Relaxed structures: Sr2Ga3Al

One point defect at a time was put into Sr2Ga3Al: Al vacancy; Sr vacancy; Al interstitial. The perfect cell has 24 atoms. Its lattice was held, and the atoms relaxed.

Sr2Ga3Al (P-6m2), relaxed in PBEsol (VASP):
{"group": "P-6m2", "cell": {"a": 4.332, "c": 9.407}, "sites": [["Al", "1d", "1/3", "2/3", 0.5], ["Ga", "1a", 0, 0, 0], ["Ga", "1b", 0, 0, 0.5], ["Ga", "1c", "1/3", "2/3", 0], ["Sr", "2i", "2/3", "1/3", 0.2479]]}

A neutral Al vacancy in Sr2Ga3Al (P-6m2), 24-atom cell, relaxed in r2SCAN (VASP):
{"group": "P-6m2", "cell": {"a": 8.697, "c": 9.597}, "sites": [["Al", "3k", 0.0037, 0.5018, 0.5], ["Ga", "1a", 0, 0, 0], ["Ga", "1c", "1/3", "2/3", 0], ["Ga", "1d", "1/3", "2/3", 0.5], ["Ga", "3j", 0.0016, 0.5008, 0], ["Ga", "3j", 0.3324, 0.1662, 0], ["Ga", "3k", 0.3446, 0.1723, 0.5], ["Sr", "2i", "2/3", "1/3", 0.2433], ["Sr", "6n", 0.1652, 0.3304, 0.2537]]}

A neutral Al vacancy in Sr2Ga3Al (P-6m2), 24-atom cell, relaxed in PBEsol (VASP):
{"group": "P-6m2", "cell": {"a": 8.665, "c": 9.407}, "sites": [["Al", "3k", 0.0031, 0.5016, 0.5], ["Ga", "1a", 0, 0, 0], ["Ga", "1c", "1/3", "2/3", 0], ["Ga", "1d", "1/3", "2/3", 0.5], ["Ga", "3j", 0.0016, 0.5008, 0], ["Ga", "3j", 0.3325, 0.1662, 0], ["Ga", "3k", 0.3403, 0.1702, 0.5], ["Sr", "2i", "2/3", "1/3", 0.2438], ["Sr", "6n", 0.1653, 0.3307, 0.2535]]}

A neutral Sr vacancy in Sr2Ga3Al (P-6m2), 24-atom cell, relaxed in r2SCAN (VASP):
{"group": "P3m1", "cell": {"a": 8.697, "c": 9.597}, "sites": [["Al", "1c", "2/3", "1/3", 0.5022], ["Al", "3d", 0.1689, 0.3377, 0.4938], ["Ga", "1a", 0, 0, 0.4947], ["Ga", "1a", 0, 0, 0.9986], ["Ga", "1c", "2/3", "1/3", 0.0005], ["Ga", "3d", 0.0015, 0.5008, 0.9997], ["Ga", "3d", 0.1672, 0.3345, 0.0021], ["Ga", "3d", 0.5009, 0.0017, 0.5068], ["Sr", "1b", "1/3", "2/3", 0.7523], ["Sr", "3d", 0.3318, 0.1659, 0.7515], ["Sr", "3d", 0.3354, 0.1677, 0.2474]]}

A neutral Sr vacancy in Sr2Ga3Al (P-6m2), 24-atom cell, relaxed in PBEsol (VASP):
{"group": "P3m1", "cell": {"a": 8.665, "c": 9.407}, "sites": [["Al", "1c", "2/3", "1/3", 0.5015], ["Al", "3d", 0.169, 0.338, 0.4915], ["Ga", "1a", 0, 0, 0.001], ["Ga", "1a", 0, 0, 0.4931], ["Ga", "1c", "2/3", "1/3", 0.0016], ["Ga", "3d", 0.0009, 0.5004, 0.9972], ["Ga", "3d", 0.1674, 0.3349, 0.0047], ["Ga", "3d", 0.5009, 0.0017, 0.5088], ["Sr", "1b", "1/3", "2/3", 0.7522], ["Sr", "3d", 0.3308, 0.1654, 0.7511], ["Sr", "3d", 0.3366, 0.1683, 0.2475]]}

A neutral Al interstitial in Sr2Ga3Al (P-6m2), 24-atom cell, relaxed in r2SCAN (VASP):
{"group": "P3m1", "cell": {"a": 8.697, "c": 9.597}, "sites": [["Al", "1a", 0, 0, 0.352], ["Al", "1c", "2/3", "1/3", 0.5081], ["Al", "3d", 0.1596, 0.3192, 0.4937], ["Ga", "1a", 0, 0, 0.0403], ["Ga", "1a", 0, 0, 0.6094], ["Ga", "1c", "2/3", "1/3", 0.9939], ["Ga", "3d", 0.0056, 0.5028, 0.9997], ["Ga", "3d", 0.1679, 0.3359, 0.0026], ["Ga", "3d", 0.5003, 0.0007, 0.5], ["Sr", "1b", "1/3", "2/3", 0.257], ["Sr", "1b", "1/3", "2/3", 0.7432], ["Sr", "3d", 0.3486, 0.1743, 0.7647], ["Sr", "3d", 0.369, 0.1845, 0.2379]]}

A neutral Al interstitial in Sr2Ga3Al (P-6m2), 24-atom cell, relaxed in PBEsol (VASP):
{"group": "P3m1", "cell": {"a": 8.665, "c": 9.407}, "sites": [["Al", "1a", 0, 0, 0.3457], ["Al", "1c", "2/3", "1/3", 0.5098], ["Al", "3d", 0.1591, 0.3181, 0.493], ["Ga", "1a", 0, 0, 0.0373], ["Ga", "1a", 0, 0, 0.6126], ["Ga", "1c", "2/3", "1/3", 0.9933], ["Ga", "3d", 0.0001, 0.5, 0.5009], ["Ga", "3d", 0.0053, 0.5027, 0.9996], ["Ga", "3d", 0.1674, 0.3348, 0.0031], ["Sr", "1b", "1/3", "2/3", 0.2571], ["Sr", "1b", "1/3", "2/3", 0.7434], ["Sr", "3d", 0.3497, 0.1749, 0.7643], ["Sr", "3d", 0.3708, 0.1854, 0.2394]]}
